Relaxed structures: NaFeO2

In NaFeO2, one O atom in 16 (site 2 of 2) was replaced by F or Cl. All runs used one cell of 32 atoms, in which the atoms and the lattice relaxed.

NaFeO2 (Pc), spin-polarized, relaxed in HSE06:
{"group": "Pc", "cell": {"a": 5.4, "b": 5.697, "c": 8.914, "beta": 127.28}, "sites": [["Fe", "2a", 0.1396, 0.1824, 0.1267], ["Fe", "2a", 0.3862, 0.3176, 0.8733], ["Na", "2a", 0.6224, 0.1717, 0.6222], ["Na", "2a", 0.8781, 0.3282, 0.3778], ["O", "2a", 0.0951, 0.134, 0.6629], ["O", "2a", 0.2696, 0.3659, 0.3372], ["O", "2a", 0.4417, 0.2068, 0.0882], ["O", "2a", 0.7653, 0.2932, 0.9118]]}

NaFeO2 (started in Pc), spin-polarized, relaxed in PBEsol:
{"group": "Pna2_1", "cell": {"a": 5.644, "b": 6.99, "c": 5.384}, "sites": [["Fe", "4a", 0.0683, 0.8724, 0.0139], ["Na", "4a", 0.0806, 0.3774, 0.0021], ["O", "4a", 0.042, 0.9146, 0.3498], ["O", "4a", 0.1168, 0.337, 0.4333]]}

NaFeO2 (started in Pc), spin-polarized, relaxed in r2SCAN:
{"group": "Pna2_1", "cell": {"a": 5.667, "b": 7.068, "c": 5.37}, "sites": [["Fe", "4a", 0.0687, 0.8731, 0.0131], ["Na", "4a", 0.0774, 0.3776, 0.9999], ["O", "4a", 0.0439, 0.9117, 0.3544], ["O", "4a", 0.1142, 0.338, 0.4317]]}

NaFeO2 (Pc), spin-polarized, relaxed in HSE12s:
{"group": "Pc", "cell": {"a": 5.376, "b": 5.69, "c": 8.881, "beta": 127.25}, "sites": [["Fe", "2a", 0.1394, 0.1815, 0.1267], ["Fe", "2a", 0.3859, 0.3186, 0.8732], ["Na", "2a", 0.6223, 0.1719, 0.6224], ["Na", "2a", 0.8774, 0.3281, 0.3776], ["O", "2a", 0.0945, 0.135, 0.6624], ["O", "2a", 0.2697, 0.3649, 0.3376], ["O", "2a", 0.4428, 0.2057, 0.0884], ["O", "2a", 0.7659, 0.2944, 0.9116]]}

F substituting for O (site 2 of 2) in NaFeO2 (Pc), 1 in 16, spin-polarized, relaxed in HSE06 (doubtful: the result may have an error that comes from the set-up or the analysis):
32
Lattice="-5.7987 0.0122 -5.4235 5.8012 -0.0108 -5.4261 0.0153 -7.0751 -5.424" pbc="T T T"
F 0.263 -5.985 -14.102
Fe -0.527 -4.349 -13.48
O -0.243 -4.177 -11.671
O -3.134 -6.439 -11.639
O 2.665 -6.428 -11.545
Na 0.505 -6.221 -10.834
Na -2.433 -4.387 -10.832
Na 3.375 -4.355 -10.83
Fe 0.416 -2.646 -10.794
O 0.325 -2.918 -8.957
O 0.703 -5.939 -8.479
O -2.135 -4.581 -8.547
O 3.491 -4.617 -8.459
Na -3.378 -2.692 -8.157
Fe 2.508 -6.178 -8.052
Fe -0.338 -4.418 -8.076
Na 2.402 -2.616 -8.085
Na -0.504 -0.94 -8.141
Fe -2.757 -6.231 -7.936
O -0.229 -4.149 -6.228
O -3.598 -2.358 -5.841
O -0.677 -1.162 -5.814
O 5.105 -1.202 -5.775
O 2.211 -2.371 -5.746
Na 0.472 -6.238 -5.505
Fe 0.399 -2.63 -5.366
Fe -2.497 -0.901 -5.373
Fe 3.299 -0.895 -5.316
O 0.243 -2.946 -3.522
O -2.587 -0.696 -3.54
O 3.151 -0.625 -3.473
Na -0.412 -0.902 -2.713

F substituting for O (site 2 of 2) in NaFeO2 (Pc), 1 in 16, spin-polarized, relaxed in PBEsol (doubtful: the result may have an error that comes from the set-up or the analysis):
32
Lattice="-5.767 0.0254 -5.4011 5.7597 -0.0348 -5.3932 0.0332 -6.9684 -5.4033" pbc="T T T"
F 0.266 -5.942 -14.044
Fe -0.524 -4.301 -13.408
O -3.096 -6.359 -11.615
O -0.23 -4.114 -11.624
O 2.683 -6.328 -11.522
Na 0.53 -6.136 -10.796
Na -2.408 -4.312 -10.803
Na 3.392 -4.282 -10.74
Fe 0.407 -2.624 -10.726
O 0.293 -2.924 -8.92
O 0.737 -5.853 -8.453
O -2.134 -4.518 -8.513
O 3.474 -4.552 -8.406
Na -3.387 -2.647 -8.097
Na 2.359 -2.574 -8.053
Na -0.546 -0.953 -8.101
Fe 2.512 -6.09 -8.021
Fe -0.345 -4.402 -8.031
Fe -2.65 -6.119 -7.865
O -0.214 -4.076 -6.221
O -3.581 -2.308 -5.776
O -0.69 -1.153 -5.771
O 2.184 -2.334 -5.734
O 5.066 -1.225 -5.726
Na 0.501 -6.152 -5.462
Fe 0.4 -2.588 -5.341
Fe -2.476 -0.877 -5.339
Fe 3.282 -0.899 -5.307
O 0.245 -2.916 -3.531
O -2.577 -0.6 -3.524
O 3.105 -0.612 -3.493
Na -0.395 -0.899 -2.681

F substituting for O (site 2 of 2) in NaFeO2 (Pc), 1 in 16, spin-polarized, relaxed in r2SCAN (doubtful: the result may have an error that comes from the set-up or the analysis):
32
Lattice="-5.7633 0.0166 -5.3893 5.768 -0.0154 -5.3942 0.0218 -7.0493 -5.391" pbc="T T T"
F 0.269 -5.981 -14.037
Fe -0.51 -4.339 -13.397
O -3.109 -6.411 -11.568
O -0.239 -4.17 -11.59
O 2.646 -6.398 -11.479
Na 0.497 -6.198 -10.769
Na -2.421 -4.367 -10.779
Na 3.36 -4.336 -10.756
Fe 0.418 -2.642 -10.724
O 0.316 -2.916 -8.894
O -2.144 -4.569 -8.5
O 0.706 -5.921 -8.438
O 3.472 -4.595 -8.413
Na -3.351 -2.674 -8.107
Na -0.485 -0.931 -8.094
Fe 2.504 -6.155 -8.009
Fe -0.344 -4.418 -8.023
Na 2.391 -2.61 -8.039
Fe -2.713 -6.203 -7.868
O -0.232 -4.135 -6.184
O -3.566 -2.353 -5.798
O -0.666 -1.15 -5.772
O 2.208 -2.369 -5.721
O 5.086 -1.202 -5.746
Na 0.473 -6.217 -5.474
Fe 0.402 -2.619 -5.332
Fe -2.478 -0.892 -5.337
Fe 3.287 -0.895 -5.293
O 0.252 -2.929 -3.495
O -2.581 -0.67 -3.503
O 3.138 -0.626 -3.456
Na -0.399 -0.897 -2.695

F substituting for O (site 2 of 2) in NaFeO2 (Pc), 1 in 16, spin-polarized, relaxed in HSE12s (doubtful: the result may have an error that comes from the set-up or the analysis):
32
Lattice="-5.775 0.0065 -5.3998 5.7807 -0.0039 -5.4058 0.0091 -7.0619 -5.4011" pbc="T T T"
F 0.269 -5.965 -14.037
Fe -0.524 -4.34 -13.426
O -3.129 -6.424 -11.585
O -0.245 -4.171 -11.619
O 2.641 -6.413 -11.484
Na 0.492 -6.208 -10.784
Na -2.426 -4.384 -10.784
Na 3.351 -4.349 -10.794
Fe 0.417 -2.638 -10.753
O 0.331 -2.903 -8.917
O -2.129 -4.566 -8.514
O 0.686 -5.928 -8.442
O 3.475 -4.61 -8.431
Na -3.357 -2.687 -8.126
Na 2.401 -2.612 -8.054
Na -0.489 -0.935 -8.106
Fe 2.491 -6.165 -8.02
Fe -0.341 -4.401 -8.045
Fe -2.781 -6.219 -7.911
O -0.234 -4.146 -6.196
O -3.581 -2.36 -5.826
O -0.668 -1.159 -5.794
O 5.089 -1.186 -5.758
O 2.209 -2.368 -5.723
Na 0.461 -6.224 -5.485
Fe -2.486 -0.904 -5.355
Fe 0.399 -2.627 -5.344
Fe 3.287 -0.89 -5.291
O 0.245 -2.937 -3.502
O -2.577 -0.712 -3.526
O 3.149 -0.626 -3.449
Na -0.417 -0.899 -2.705

Cl substituting for O (site 2 of 2) in NaFeO2 (Pc), 1 in 16, spin-polarized, relaxed in HSE06 (doubtful: the result may have an error that comes from the set-up or the analysis):
32
Lattice="-5.8823 0.0119 -5.4825 5.8608 -0.0346 -5.4598 0.0183 -7.1245 -5.486" pbc="T T T"
Cl 0.465 -6.202 -14.222
Fe -0.638 -4.296 -13.546
O -3.148 -6.5 -11.786
O -0.299 -4.179 -11.751
O 2.775 -6.46 -11.612
Na 0.54 -6.275 -11.009
Na -2.509 -4.434 -10.908
Na 3.441 -4.365 -10.899
Fe 0.401 -2.653 -10.892
O 0.34 -2.964 -9.063
O -2.122 -4.589 -8.618
O 0.732 -5.993 -8.507
O 3.493 -4.628 -8.513
Fe -0.319 -4.454 -8.176
Na -3.51 -2.76 -8.227
Fe 2.561 -6.235 -8.138
Na 2.382 -2.589 -8.137
Na -0.767 -1.262 -8.093
Fe -2.693 -6.259 -7.98
O -0.223 -4.126 -6.333
Na 0.437 -6.326 -5.915
O -3.661 -2.342 -5.893
O 5.124 -1.265 -5.857
O 2.206 -2.368 -5.777
O -0.716 -1.192 -5.807
Fe 0.395 -2.646 -5.4
Fe -2.545 -0.892 -5.391
Fe 3.337 -0.916 -5.346
O 0.211 -2.948 -3.554
O -2.569 -0.675 -3.563
O 3.134 -0.663 -3.5
Na -0.421 -0.908 -2.812

Cl substituting for O (site 2 of 2) in NaFeO2 (Pc), 1 in 16, spin-polarized, relaxed in PBEsol (doubtful):
32
Lattice="-5.8075 0.0213 -5.4613 5.797 -0.0712 -5.4503 0.0519 -6.9946 -5.4887" pbc="T T T"
Cl 0.704 -6.062 -14.113
Fe -0.622 -4.241 -13.469
O -3.053 -6.393 -11.788
O -0.263 -4.14 -11.698
O 2.789 -6.348 -11.649
Na 0.565 -6.175 -10.909
Na -2.438 -4.35 -10.882
Na 3.465 -4.29 -10.862
Fe 0.414 -2.635 -10.863
O 0.325 -2.97 -9.06
O -2.106 -4.554 -8.585
O 0.736 -5.922 -8.48
O 3.468 -4.572 -8.542
Na -3.482 -2.711 -8.195
Fe 2.556 -6.133 -8.138
Fe -0.326 -4.425 -8.149
Na 2.363 -2.577 -8.146
Na -0.736 -1.227 -8.104
Fe -2.841 -6.151 -8.003
O -0.198 -4.067 -6.344
Na 0.508 -6.207 -5.865
O -3.603 -2.287 -5.859
O 2.202 -2.344 -5.807
O 5.076 -1.257 -5.829
O -0.694 -1.179 -5.82
Fe 0.416 -2.611 -5.402
Fe -2.477 -0.876 -5.395
Fe 3.307 -0.922 -5.361
O 0.226 -2.922 -3.606
O -2.493 -0.588 -3.581
O 3.098 -0.643 -3.544
Na -0.413 -0.944 -2.759

Cl substituting for O (site 2 of 2) in NaFeO2 (Pc), 1 in 16, spin-polarized, relaxed in r2SCAN (doubtful: the result may have an error that comes from the set-up or the analysis):
32
Lattice="-5.8677 0.0187 -5.4485 5.8409 -0.043 -5.4202 0.0249 -7.0801 -5.4502" pbc="T T T"
Cl 0.478 -6.182 -14.124
Fe -0.635 -4.286 -13.455
O -3.147 -6.453 -11.706
O -0.302 -4.168 -11.662
O 2.774 -6.409 -11.538
Na 0.546 -6.236 -10.936
Na -2.51 -4.397 -10.853
Na 3.44 -4.325 -10.813
Fe 0.402 -2.645 -10.82
O 0.335 -2.957 -8.998
O -2.141 -4.551 -8.569
O 0.738 -5.962 -8.473
O 3.477 -4.594 -8.457
Na -3.513 -2.738 -8.172
Fe 2.558 -6.198 -8.09
Fe -0.331 -4.446 -8.125
Na 2.371 -2.578 -8.084
Na -0.779 -1.271 -8.031
Fe -2.647 -6.205 -7.91
O -0.229 -4.099 -6.291
Na 0.432 -6.289 -5.884
O 2.203 -2.361 -5.75
O -3.64 -2.326 -5.85
O 5.113 -1.271 -5.827
O -0.714 -1.171 -5.751
Fe 0.399 -2.625 -5.363
Fe -2.538 -0.874 -5.348
Fe 3.334 -0.918 -5.319
O 0.218 -2.933 -3.528
O 3.123 -0.67 -3.479
O -2.562 -0.642 -3.519
Na -0.41 -0.904 -2.798

Cl substituting for O (site 2 of 2) in NaFeO2 (Pc), 1 in 16, spin-polarized, relaxed in HSE12s (doubtful: the result may have an error that comes from the set-up or the analysis):
32
Lattice="-5.8579 0.0074 -5.4639 5.8405 -0.0274 -5.4456 0.0132 -7.1107 -5.4677" pbc="T T T"
Cl 0.457 -6.19 -14.185
Fe -0.635 -4.28 -13.503
O -3.137 -6.485 -11.746
O -0.298 -4.17 -11.711
O 2.75 -6.444 -11.562
Na 0.527 -6.26 -10.969
Na -2.499 -4.429 -10.867
Na 3.419 -4.357 -10.874
Fe 0.404 -2.642 -10.861
O 0.346 -2.947 -9.033
O -2.111 -4.575 -8.592
O 0.717 -5.982 -8.473
O 3.477 -4.615 -8.491
Fe -0.318 -4.434 -8.152
Na -3.486 -2.751 -8.203
Fe 2.547 -6.22 -8.114
Na 2.379 -2.582 -8.112
Na -0.755 -1.26 -8.064
Fe -2.718 -6.248 -7.961
O -0.226 -4.123 -6.308
Na 0.433 -6.311 -5.904
O -3.644 -2.341 -5.883
O 2.205 -2.365 -5.759
O -0.707 -1.19 -5.795
O 5.109 -1.248 -5.849
Fe 0.397 -2.643 -5.382
Fe -2.531 -0.895 -5.377
Fe 3.326 -0.91 -5.328
O -2.555 -0.693 -3.553
O 0.214 -2.937 -3.537
O 3.132 -0.663 -3.482
Na -0.423 -0.905 -2.804
